Relaxed structures: GeHfO3

Films of GeHfO3 with (11-20) faces were cut to different thicknesses. Each has the bulk's composition, and bare surfaces. Indices refer to the conventional cell of the ordered crystal (R3m). The in-plane lattice was held at the bulk's, and all atoms relaxed.

GeHfO3 (R3m), relaxed in HSE06:
{"group": "R3m", "cell": {"a": 5.774, "c": 7.335}, "sites": [["Ge", "3a", 0, 0, 0.3827], ["Hf", "3a", 0, 0, 0.991], ["O", "9b", 0.1831, 0.3662, 0.8764]]}

GeHfO3 (R3m), relaxed in r2SCAN+D3(BJ):
{"group": "R3m", "cell": {"a": 5.773, "c": 7.246}, "sites": [["Ge", "3a", 0, 0, 0.3855], ["Hf", "3a", 0, 0, 0.9887], ["O", "9b", 0.1835, 0.3671, 0.8762]]}

The (11-20) surface of GeHfO3 (R3m), 5.8 Å film, relaxed in HSE06:
10
Lattice="5.9197 -0.0239 0 -0.1312 4.1312 0 0 0 18.486" pbc="T T F"
Ge 4.476 2.319 5.912
O 3.767 3.954 6.111
O 3.906 1.996 7.695
Hf 3.454 4.105 8.129
O 1.648 4.067 8.771
O 4.608 4.055 9.715
Hf 0.494 4.117 10.357
O 0.946 2.008 10.791
O 0.807 3.966 12.375
Ge 1.516 2.331 12.574

The (11-20) surface of GeHfO3 (R3m), 5.8 Å film, relaxed in PBEsol:
10
Lattice="5.8796 -0.0001 0 -0.1138 4.1155 0 0 0 18.486" pbc="T T F"
Ge 4.549 2.306 6.016
O 3.844 3.979 6.164
O 3.851 2.008 7.772
Hf 3.4 4.1 8.161
O 1.556 4.057 8.699
O 4.496 4.057 9.787
Hf 0.46 4.1 10.325
O 0.912 2.008 10.714
O 0.905 3.979 12.322
Ge 1.609 2.306 12.47

The (11-20) surface of GeHfO3 (R3m), 5.8 Å film, relaxed in r2SCAN:
10
Lattice="5.8981 -0.0022 0 -0.1156 4.1273 0 0 0 18.486" pbc="T T F"
Ge 4.611 2.341 6.054
O 3.852 3.964 6.176
O 3.861 2.006 7.772
Hf 3.387 4.115 8.163
O 1.538 4.064 8.695
O 4.487 4.063 9.791
Hf 0.438 4.116 10.323
O 0.912 2.007 10.714
O 0.903 3.966 12.31
Ge 1.662 2.342 12.432

The (11-20) surface of GeHfO3 (R3m), 5.8 Å film, relaxed in r2SCAN+D3(BJ):
10
Lattice="5.8689 0.0129 0 -0.1045 4.1147 0 0 0 18.486" pbc="T T F"
Ge 4.676 2.35 6.133
O 3.89 3.963 6.214
O 3.829 2.01 7.808
Hf 3.339 4.109 8.18
O 1.471 4.054 8.655
O 4.406 4.06 9.831
Hf 0.404 4.102 10.306
O 0.895 2.003 10.678
O 0.956 3.957 12.272
Ge 1.742 2.344 12.353

The (11-20) surface of GeHfO3 (R3m), 8.6 Å film, relaxed in HSE06:
15
Lattice="5.9197 -0.0239 0 -0.1312 4.1312 0 0 0 21.3683" pbc="T T F"
Ge 3.701 2.307 5.615
O 3.149 3.964 5.998
O 3.638 2.006 7.491
Hf 3.587 -0.001 8.03
O 5.049 4.073 9.093
O 2.065 3.859 9.383
Hf 0.406 0.019 10.684
O 0.82 2.015 10.684
Ge 2.626 2.503 10.684
O 2.065 3.859 11.985
O 5.049 4.073 12.275
Hf 3.587 -0.001 13.338
O 3.638 2.006 13.877
O 3.149 3.964 15.37
Ge 3.701 2.307 15.753

The (11-20) surface of GeHfO3 (R3m), 8.6 Å film, relaxed in PBEsol:
15
Lattice="5.8796 -0.0001 0 -0.1138 4.1155 0 0 0 21.3683" pbc="T T F"
Ge 3.671 2.294 5.615
O 3.135 3.986 5.988
O 3.62 2.019 7.511
Hf 3.559 0.011 8.029
O 5.04 4.068 9.085
O 2.064 3.867 9.383
Hf 0.407 0.021 10.684
O 0.824 2.01 10.684
Ge 2.654 2.483 10.684
O 2.064 3.867 11.985
O 5.04 4.068 12.283
Hf 3.559 0.011 13.34
O 3.62 2.019 13.857
O 3.135 3.986 15.38
Ge 3.671 2.294 15.753

The (11-20) surface of GeHfO3 (R3m), 8.6 Å film, relaxed in r2SCAN:
15
Lattice="5.8981 -0.0022 0 -0.1156 4.1273 0 0 0 21.3683" pbc="T T F"
Ge 3.717 2.327 5.615
O 3.123 3.973 5.995
O 3.641 2.019 7.495
Hf 3.567 0.014 8.028
O 5.049 4.084 9.086
O 2.069 3.86 9.384
Hf 0.399 0.025 10.684
O 0.826 2.014 10.684
Ge 2.638 2.5 10.684
O 2.069 3.86 11.984
O 5.049 4.084 12.282
Hf 3.567 0.014 13.34
O 3.641 2.019 13.874
O 3.123 3.973 15.374
Ge 3.717 2.327 15.753

The (11-20) surface of GeHfO3 (R3m), 8.6 Å film, relaxed in r2SCAN+D3(BJ):
15
Lattice="5.8689 0.0129 0 -0.1045 4.1147 0 0 0 21.3683" pbc="T T F"
Ge 3.696 2.335 5.601
O 3.087 3.971 5.989
O 3.64 2.024 7.484
Hf 3.549 0.022 8.022
O 5.041 4.082 9.08
O 2.076 3.852 9.386
Hf 0.399 0.025 10.684
O 0.836 2.01 10.684
Ge 2.648 2.493 10.684
O 2.076 3.852 11.982
O 5.041 4.082 12.288
Hf 3.549 0.022 13.346
O 3.64 2.024 13.885
O 3.087 3.971 15.379
Ge 3.696 2.335 15.768

The (11-20) surface of GeHfO3 (R3m), 11.5 Å film, relaxed in HSE06:
20
Lattice="5.9197 -0.0239 0 -0.1312 4.1312 0 0 0 24.2507" pbc="T T F"
Ge 3.492 2.304 5.611
O 2.943 3.961 6.013
O 3.504 2.005 7.486
Hf 3.444 -0.006 8.032
O 4.937 4.097 9.064
O 1.936 3.867 9.388
Hf 0.339 0.029 10.606
O 0.714 2.017 10.739
Ge 2.574 2.517 10.801
O 2.003 3.867 12.006
O 4.963 3.855 12.245
Ge 5.534 2.505 13.45
O 3.674 2.005 13.512
Hf 3.299 0.017 13.645
O 4.895 3.855 14.862
O 1.977 4.108 15.187
Hf 0.484 0.006 16.219
O 0.545 2.017 16.765
O -0.017 3.973 18.238
Ge 0.532 2.316 18.639

The (11-20) surface of GeHfO3 (R3m), 11.5 Å film, relaxed in PBEsol:
20
Lattice="5.8796 -0.0001 0 -0.1138 4.1155 0 0 0 24.2507" pbc="T T F"
Ge 3.454 2.282 5.616
O 2.924 3.976 6.008
O 3.485 2.011 7.509
Hf 3.306 4.112 8.033
O 4.942 4.094 9.042
O 1.951 3.87 9.405
Hf 0.338 0.039 10.605
O 0.709 2.02 10.755
Ge 2.6 2.501 10.834
O 1.986 3.88 12.023
O 4.926 3.88 12.228
Ge 5.539 2.501 13.417
O 3.648 2.02 13.495
Hf 3.278 0.039 13.646
O 4.891 3.87 14.846
O 2.003 4.094 15.209
Hf 0.366 4.112 16.218
O 0.545 2.011 16.741
O -0.015 3.976 18.243
Ge 0.515 2.282 18.635

The (11-20) surface of GeHfO3 (R3m), 11.5 Å film, relaxed in r2SCAN:
20
Lattice="5.8981 -0.0022 0 -0.1156 4.1273 0 0 0 24.2507" pbc="T T F"
Ge 3.508 2.325 5.609
O 2.921 3.971 6.009
O 3.506 2.019 7.488
Hf 3.425 0.01 8.028
O 4.937 4.106 9.057
O 1.941 3.866 9.388
Hf 0.33 0.034 10.608
O 0.72 2.016 10.734
Ge 2.583 2.515 10.795
O 2.009 3.868 12.003
O 4.958 3.867 12.248
O 3.669 2.015 13.517
Ge 5.533 2.514 13.456
Hf 3.279 0.033 13.642
O 4.89 3.865 14.863
O 1.988 4.107 15.194
Hf 0.476 0.012 16.222
O 0.557 2.02 16.763
O -0.028 3.972 18.242
Ge 0.559 2.327 18.641

The (11-20) surface of GeHfO3 (R3m), 11.5 Å film, relaxed in r2SCAN+D3(BJ):
20
Lattice="5.8689 0.0129 0 -0.1045 4.1147 0 0 0 24.2507" pbc="T T F"
Ge 3.482 2.332 5.597
O 2.88 3.968 6.007
O 3.503 2.023 7.478
Hf 3.408 0.017 8.024
O 4.933 4.104 9.046
O 1.953 3.857 9.395
Hf 0.329 0.036 10.607
O 0.728 2.013 10.736
Ge 2.592 2.508 10.801
O 2.009 3.862 12.004
O 4.943 3.869 12.247
O 3.662 2.02 13.515
Ge 5.526 2.515 13.45
Hf 3.263 0.042 13.643
O 4.887 3.864 14.856
O 1.999 4.098 15.204
Hf 0.474 0.011 16.227
O 0.569 2.017 16.773
O -0.054 3.962 18.244
Ge 0.547 2.326 18.654
